Relaxed structures: Rh4Sn3As

In Rh4Sn3As, one Rh atom in 16 (next to 1 As, 2 Rh and 5 Sn) was replaced by Ni, Pd or Pt. All runs used one cell of 32 atoms, in which the atoms and the lattice relaxed.

Rh4Sn3As (Pm), relaxed in r2SCAN:
{"group": "Pm", "cell": {"a": 5.824, "b": 3.733, "c": 6.561, "beta": 90.02}, "sites": [["As", "1b", 0.1941, 0.5, 0.1989], ["Rh", "1a", 0.001, 0, 0.0047], ["Rh", "1a", 0.4759, 0, 0.0784], ["Rh", "1b", 0.0037, 0.5, 0.5611], ["Rh", "1b", 0.4869, 0.5, 0.4669], ["Sn", "1a", 0.2967, 0, 0.6985], ["Sn", "1a", 0.7885, 0, 0.363], ["Sn", "1b", 0.6975, 0.5, 0.8585]]}

Rh4Sn3As (Pm), relaxed in PBEsol:
{"group": "Pm", "cell": {"a": 5.814, "b": 3.707, "c": 6.488, "beta": 90.08}, "sites": [["As", "1b", 0.8081, 0.5, 0.1978], ["Rh", "1a", 0.0011, 0, 0.9995], ["Rh", "1a", 0.5277, 0, 0.0831], ["Rh", "1b", 0.5113, 0.5, 0.4635], ["Rh", "1b", 0.9943, 0.5, 0.5653], ["Sn", "1a", 0.208, 0, 0.3633], ["Sn", "1a", 0.7004, 0, 0.6975], ["Sn", "1b", 0.3048, 0.5, 0.8601]]}

Rh4Sn3As (Pm), relaxed in HSE06:
{"group": "Pm", "cell": {"a": 5.851, "b": 3.65, "c": 6.554, "beta": 90.02}, "sites": [["As", "1b", 0.1905, 0.5, 0.2023], ["Rh", "1a", 0.0028, 0, 0.002], ["Rh", "1a", 0.4757, 0, 0.0805], ["Rh", "1b", 0.0039, 0.5, 0.5643], ["Rh", "1b", 0.4861, 0.5, 0.4645], ["Sn", "1a", 0.2995, 0, 0.7013], ["Sn", "1a", 0.7905, 0, 0.3589], ["Sn", "1b", 0.6954, 0.5, 0.8562]]}

Ni substituting for Rh (next to 1 As, 2 Rh and 5 Sn) in Rh4Sn3As (Pm), 1 in 16, relaxed in r2SCAN:
32
Lattice="-5.7773 0 -6.5583 5.78 0 -6.5568 5.7786 -7.4907 0.0008" pbc="T T T"
Rh 0.008 -0.044 -13.063
Rh 3.03 -3.79 -12.59
As 4.677 -5.618 -11.802
Sn 7.018 -7.473 -10.713
Sn 1.199 -3.734 -10.721
Rh 2.91 -5.618 -10.055
Rh 2.968 -1.865 -10.039
Rh 5.751 -5.618 -9.423
Rh -0.01 -1.849 -9.418
Sn 4.045 -7.478 -8.538
Sn 4.045 -3.758 -8.538
Sn 1.648 -5.618 -7.54
Sn 7.524 -5.618 -7.491
Sn 1.789 -1.867 -7.464
Rh 0.007 -3.701 -6.505
Rh 5.779 -3.714 -6.529
Rh 0 -0.031 -6.53
Rh 3.017 -7.415 -6.051
Rh 3.017 -3.821 -6.051
Rh 8.808 -7.446 -6.032
As 4.676 -5.618 -5.307
As -1.156 -1.863 -5.252
As 4.623 -1.882 -5.251
Sn 1.238 -3.763 -4.156
Sn 1.198 -0.011 -4.163
Rh 3.043 -5.618 -3.505
Rh 2.967 -1.881 -3.481
Ni 5.748 -5.618 -2.972
Rh -0.011 -1.897 -2.861
Sn 4.113 -7.473 -1.981
Sn 4.113 -3.763 -1.981
Sn 1.788 -1.879 -0.907

Ni substituting for Rh (next to 1 As, 2 Rh and 5 Sn) in Rh4Sn3As (Pm), 1 in 16, relaxed in PBEsol:
32
Lattice="-5.756 0 -6.4806 5.7668 0 -6.4863 5.7614 -7.4564 -0.0028" pbc="T T T"
Rh 0.029 -0.05 -12.942
Rh 3.048 -3.776 -12.422
As 4.686 -5.592 -11.68
Sn 6.986 -7.438 -10.589
Sn 1.183 -3.717 -10.592
Rh 2.902 -5.592 -9.967
Rh 2.956 -1.855 -9.949
Rh 5.728 -5.592 -9.296
Rh -0.013 -1.837 -9.283
Sn 4.022 -7.442 -8.454
Sn 4.022 -3.742 -8.454
Sn 1.654 -5.592 -7.453
Sn 7.516 -5.592 -7.4
Sn 1.806 -1.856 -7.368
Rh 0.024 -3.678 -6.458
Rh 5.776 -3.695 -6.487
Rh 0.015 -0.033 -6.484
Rh 3.027 -7.377 -5.962
Rh 3.027 -3.808 -5.962
Rh 8.804 -7.408 -5.942
As 4.679 -5.592 -5.262
As -1.14 -1.853 -5.202
As 4.622 -1.875 -5.205
Sn 1.219 -3.746 -4.103
Sn 1.177 -0.011 -4.108
Rh 3.026 -5.592 -3.487
Rh 2.951 -1.873 -3.465
Ni 5.717 -5.592 -2.92
Rh -0.019 -1.891 -2.8
Sn 4.09 -7.437 -1.97
Sn 4.09 -3.748 -1.97
Sn 1.801 -1.872 -0.885

Ni substituting for Rh (next to 1 As, 2 Rh and 5 Sn) in Rh4Sn3As (Pm), 1 in 16, relaxed in HSE06:
32
Lattice="-5.8225 0 -6.5493 5.8082 0 -6.5328 5.8154 -7.3242 0.0083" pbc="T T T"
Rh -0.027 -0.006 -13.061
Rh 3.027 -3.658 -12.544
As 4.693 -5.493 -11.749
Sn 7.027 -7.305 -10.706
Sn 1.178 -3.674 -10.708
Rh 2.941 -5.493 -10.046
Rh 2.973 -1.827 -10.043
Rh -0.029 -1.816 -9.382
Rh 5.79 -5.493 -9.346
Sn 4.05 -7.321 -8.5
Sn 4.05 -3.666 -8.5
Sn 1.729 -5.493 -7.496
Sn 7.6 -5.493 -7.458
Sn 1.776 -1.824 -7.48
Rh -0.02 -3.656 -6.52
Rh 5.794 -3.655 -6.515
Rh -0.022 -0.007 -6.523
Rh 3.033 -7.318 -6.016
Rh 3.033 -3.668 -6.016
Rh 3.034 -0.004 -6.003
As 4.672 -5.493 -5.293
As -1.116 -1.832 -5.216
As 4.699 -1.83 -5.208
Sn 7 -7.312 -4.158
Sn 1.219 -3.681 -4.173
Rh 3.064 -5.493 -3.528
Rh 2.98 -1.835 -3.502
Ni 5.803 -5.493 -2.839
Rh -0.022 -1.846 -2.841
Sn 4.103 -7.313 -1.963
Sn 4.103 -3.674 -1.963
Sn 1.784 -1.838 -0.939

Pd substituting for Rh (next to 1 As, 2 Rh and 5 Sn) in Rh4Sn3As (Pm), 1 in 16, relaxed in r2SCAN:
32
Lattice="-5.8299 0 -6.597 5.8097 0 -6.5745 5.8198 -7.4647 0.0112" pbc="T T T"
Rh 3.025 -3.644 -12.657
As 4.629 -5.599 -11.847
Sn 7.038 -7.447 -10.761
Sn 1.209 -3.745 -10.794
Rh 2.967 -5.599 -10.082
Rh 2.964 -1.873 -10.102
Rh -0.044 -1.869 -9.508
Rh 5.807 -5.599 -9.421
Sn 4.079 -3.721 -8.57
Sn -1.741 -0.012 -8.581
Sn 4.067 -0.03 -8.557
Sn 7.626 -5.599 -7.48
Sn 1.686 -1.865 -7.548
Sn 1.84 -5.599 -7.42
Rh -0.014 -7.407 -6.551
Rh -0.014 -3.79 -6.551
Rh 5.807 -7.407 -6.547
Rh 5.807 -3.79 -6.547
Rh 3.045 -3.62 -6.058
Rh -2.775 -0.112 -6.069
Rh 3.035 -0.089 -6.071
As 4.537 -5.599 -5.389
As -1.093 -1.873 -5.282
As 4.727 -1.859 -5.271
Sn 7.039 -7.452 -4.197
Sn 1.229 -3.75 -4.187
Rh 3.034 -5.599 -3.519
Rh 2.975 -1.86 -3.516
Rh -0.034 -1.863 -2.922
Pd 5.85 -5.599 -2.734
Sn 4.077 -3.703 -1.971
Sn 1.696 -1.867 -0.962

Pd substituting for Rh (next to 1 As, 2 Rh and 5 Sn) in Rh4Sn3As (Pm), 1 in 16, relaxed in PBEsol:
32
Lattice="-5.8133 0 -6.5223 5.7981 0 -6.5045 5.8057 -7.42 0.0089" pbc="T T T"
Rh 3.038 -3.617 -12.492
As 4.627 -5.565 -11.731
Sn 1.187 -3.729 -10.67
Sn 7.01 -7.397 -10.644
Rh 2.956 -5.565 -9.995
Rh 2.949 -1.864 -10.009
Rh -0.052 -1.854 -9.384
Rh 5.787 -5.565 -9.289
Sn 4.058 -3.7 -8.485
Sn -1.748 -0.01 -8.494
Sn 4.046 -0.03 -8.473
Sn 1.696 -1.857 -7.46
Sn 7.624 -5.565 -7.386
Sn 1.854 -5.565 -7.324
Rh -0.002 -7.36 -6.509
Rh 5.807 -7.368 -6.508
Rh -0.002 -3.77 -6.509
Rh 5.807 -3.762 -6.508
Rh 3.058 -3.59 -5.968
Rh -2.748 -0.12 -5.977
Rh 3.045 -0.093 -5.978
As 4.551 -5.565 -5.34
As -1.074 -1.867 -5.228
As 4.732 -1.843 -5.219
Sn 7.001 -7.401 -4.148
Sn 1.211 -3.733 -4.139
Rh 3.022 -5.565 -3.504
Rh 2.956 -1.846 -3.496
Rh -0.044 -1.856 -2.871
Pd 5.826 -5.565 -2.672
Sn 4.053 -3.68 -1.96
Sn 1.703 -1.853 -0.947

Pd substituting for Rh (next to 1 As, 2 Rh and 5 Sn) in Rh4Sn3As (Pm), 1 in 16, relaxed in HSE06:
32
Lattice="-5.8566 0 -6.5838 5.8273 0 -6.5535 5.8419 -7.3254 0.0152" pbc="T T T"
Rh 5.795 -7.301 -13.104
Rh 3.024 -3.599 -12.613
As 4.679 -5.494 -11.803
Sn 1.191 -3.673 -10.785
Sn 7.044 -7.31 -10.748
Rh 2.979 -5.494 -10.089
Rh 2.969 -1.84 -10.084
Rh 5.824 -5.494 -9.374
Rh -0.051 -1.833 -9.446
Sn -1.77 -0.002 -8.552
Sn 4.072 -3.661 -8.537
Sn 4.059 -0.021 -8.526
Sn 7.641 -5.494 -7.465
Sn 1.725 -1.831 -7.539
Sn 1.84 -5.494 -7.401
Rh -0.032 -3.688 -6.551
Rh 5.811 -7.306 -6.542
Rh 5.811 -3.683 -6.542
Rh 3.054 -3.566 -6.027
Rh -2.788 -0.097 -6.042
Rh 3.039 -0.063 -6.044
As 4.59 -5.494 -5.371
As -1.093 -1.843 -5.234
As 4.749 -1.82 -5.219
Sn 7.047 -7.315 -4.201
Sn 1.216 -3.678 -4.194
Rh 3.054 -5.494 -3.549
Rh 2.984 -1.823 -3.516
Rh -0.036 -1.83 -2.877
Pd 5.876 -5.494 -2.696
Sn 4.074 -3.642 -1.957
Sn 1.74 -1.832 -0.97

Pt substituting for Rh (next to 1 As, 2 Rh and 5 Sn) in Rh4Sn3As (Pm), 1 in 16, relaxed in r2SCAN:
32
Lattice="-5.8166 0 -6.5917 5.8055 0 -6.5776 5.8111 -7.4846 0.0071" pbc="T T T"
Rh 5.795 -7.457 -13.11
Rh 3.03 -3.677 -12.656
As 4.64 -5.613 -11.844
Sn 7.044 -7.458 -10.758
Sn 1.208 -3.723 -10.801
Rh 2.961 -5.613 -10.093
Rh 2.969 -1.87 -10.097
Rh -0.037 -1.849 -9.498
Rh 5.799 -5.613 -9.429
Sn 4.065 -3.742 -8.575
Sn -1.747 -0.001 -8.582
Sn 4.08 -0.03 -8.553
Sn 7.607 -5.613 -7.485
Sn 1.706 -1.868 -7.542
Sn 1.808 -5.613 -7.424
Rh 5.798 -7.449 -6.561
Rh 5.798 -3.778 -6.561
Rh -0.011 -3.77 -6.532
Rh 3.037 -3.653 -6.064
Rh -2.774 -0.089 -6.071
Rh 3.036 -0.065 -6.071
As 4.582 -5.613 -5.376
As -1.1 -1.874 -5.273
As 4.711 -1.869 -5.266
Sn 1.238 -3.768 -4.181
Sn 1.214 -0.019 -4.216
Rh 3.038 -5.613 -3.516
Rh 2.975 -1.872 -3.513
Rh -0.032 -1.893 -2.913
Pt 5.843 -5.613 -2.799
Sn 4.086 -3.712 -1.969
Sn 1.712 -1.875 -0.958

Pt substituting for Rh (next to 1 As, 2 Rh and 5 Sn) in Rh4Sn3As (Pm), 1 in 16, relaxed in PBEsol:
32
Lattice="-5.7981 0 -6.5164 5.7917 0 -6.5067 5.7949 -7.4492 0.0049" pbc="T T T"
Rh 3.043 -3.65 -12.49
As 4.632 -5.587 -11.727
Sn 1.189 -3.713 -10.675
Sn 7.01 -7.421 -10.64
Rh 2.946 -5.587 -10
Rh 2.953 -1.864 -10.005
Rh -0.046 -1.84 -9.373
Rh 5.775 -5.587 -9.3
Sn 4.045 -3.723 -8.49
Sn -1.75 -0.002 -8.495
Sn 4.054 -0.033 -8.47
Sn 1.71 -1.861 -7.451
Sn 7.603 -5.587 -7.39
Sn 1.831 -5.587 -7.321
Rh 0.004 -7.41 -6.495
Rh 5.797 -7.411 -6.519
Rh 0.004 -3.763 -6.495
Rh 5.797 -3.762 -6.519
Rh 3.052 -3.621 -5.972
Rh -2.743 -0.103 -5.977
Rh 3.046 -0.074 -5.978
As 4.582 -5.587 -5.33
As -1.077 -1.871 -5.223
As 4.718 -1.853 -5.218
Sn 1.192 -0.012 -4.163
Sn 1.219 -3.753 -4.133
Rh 3.022 -5.587 -3.498
Rh 2.956 -1.86 -3.493
Rh -0.042 -1.884 -2.862
Pt 5.818 -5.587 -2.73
Sn 4.057 -3.692 -1.958
Sn 1.713 -1.863 -0.939

Pt substituting for Rh (next to 1 As, 2 Rh and 5 Sn) in Rh4Sn3As (Pm), 1 in 16, relaxed in HSE06:
32
Lattice="-5.848 0 -6.5709 5.8275 0 -6.5486 5.8377 -7.3427 0.0111" pbc="T T T"
Rh 5.797 -7.334 -13.082
Rh 3.032 -3.626 -12.595
As 4.687 -5.507 -11.786
Sn 1.192 -3.653 -10.777
Sn 7.051 -7.323 -10.735
Rh 2.974 -5.507 -10.083
Rh 2.978 -1.838 -10.072
Rh 5.821 -5.507 -9.372
Rh -0.044 -1.817 -9.423
Sn 4.064 -7.337 -8.532
Sn 4.064 -3.677 -8.532
Sn 4.068 -0.023 -8.513
Sn 7.63 -5.507 -7.461
Sn 1.742 -1.834 -7.52
Sn 1.822 -5.507 -7.395
Rh 5.807 -7.337 -6.547
Rh -0.03 -3.68 -6.533
Rh 5.807 -3.677 -6.547
Rh 3.051 -3.594 -6.025
Rh -2.787 -0.078 -6.036
Rh 3.043 -0.046 -6.036
As 4.639 -5.507 -5.342
As -1.095 -1.845 -5.226
As 4.743 -1.826 -5.214
Sn 1.224 -3.691 -4.186
Sn 1.202 -0.019 -4.217
Rh 3.055 -5.507 -3.54
Rh 2.989 -1.834 -3.512
Rh -0.033 -1.854 -2.863
Pt 5.872 -5.507 -2.749
Sn 4.078 -3.649 -1.954
Sn 1.752 -1.837 -0.96
